Monoclinic Gd3Cu4Ga7 from first principles

The starting structure is that of Y3Cu4Ga7 (C2/m), with Y replaced by Gd.

Method
VASP relaxed the atoms and the lattice in PBE+U, with PBE PAW potentials (Cu, Ga_d, Gd), a 520 eV cutoff, Gaussian smearing of 0.1 eV, U = 6 eV on Gd f and 6×6×6 k-points along the computed cell's own vectors. The spins are collinear and spin–orbit coupling is left out, so no moment has an orbital part. An atom's moment is the part within a sphere round it, so the atoms' moments needn't add up to the cell's. In a test, a search of spin orders like the one below ended with antiparallel spins for three in four known antiferromagnets, and with parallel ones for seven in eight ferromagnets.

Computing times, on virtual CPUs of a shared Intel Xeon server
Method | k-points | Work | Runs | Total CPU time
PBE+U (VASP) | 6×6×6 | 1 cell of 14 atoms, relaxed | 5 | 100 h
A total includes any relaxation, mostly from another method's geometry, and further runs for band edges, spin states, other properties or references, whose cells and meshes can differ.

The PBE+U formation energy is against the pure elements, each relaxed by the same method, and has no fitted corrections. In a test on known compounds, such values lay typically 0.05 eV per atom from measured enthalpies, and over 0.18 in one case of ten. It doesn't show whether the crystal is stable against other compounds.

Structure
The crystal is monoclinic, C2/m (No. 12), with a = 15.702 Å, b = 4.229 Å, c = 9.531 Å, β = 127.3°. These and the sites are of the conventional cell, and the computed one has 14 atoms.

Element | Site | Position | Spin moment in PBE+U (μB)
Cu | 4i | 0.4960, 0, 0.2873 | 0.00
Cu | 4i | 0.6624, 0, 0.3050 | 0.00
Ga | 4i | 0.8613, 0, 0.1381 | −0.02
Ga | 4i | 0.1351, 0, 0.4070 | 0.00
Ga | 2c | 0, 0, 1/2 | −0.02
Ga | 4i | 0.6591, 0, 0.0413 | −0.02
Gd | 4i | 0.3089, 0, 0.3172 | 6.92
Gd | 2a | 0, 0, 0 | 6.96

Results
Property | Method and value
Net spin moment of the 14-atom cell | PBE+U gives 21.77 μB
Formation energy | PBE+U gives −0.451 eV/atom
Volume | PBE+U gives 17.97 Å³ per atom

In PBE+U the state given has parallel spins, and no gap or one of under 0.1 eV. Its spins started with sizes of 7 μB on Gd. The crystal was first relaxed from a start with parallel spins, and one other pattern of signs was then tried at that geometry. The first state is the one given. The other had antiparallel spins that cancel, and lay within 1 meV per atom of Gd of it, above or below. So small a difference leaves the true order open. The relaxation kept the symmetry of the atoms and their starting spins. Any distortions of under 0.02 Å were then averaged out.